Relaxed structures: AuInAl

In AuInAl, every Au atom was replaced by Cu, Pd or Hg. Each began in the structure of AuInAl, and the atoms and the lattice relaxed within its symmetry.

CuInAl (F-43m), held on the lattice of AuInAl, relaxed in PBE (VASP):
{"group": "F-43m", "cell": {"a": 6.367}, "sites": [["Al", "4c", 0.25, 0.25, 0.25], ["Cu", "4a", 0, 0, 0], ["In", "4d", 0.25, 0.25, 0.75]]}
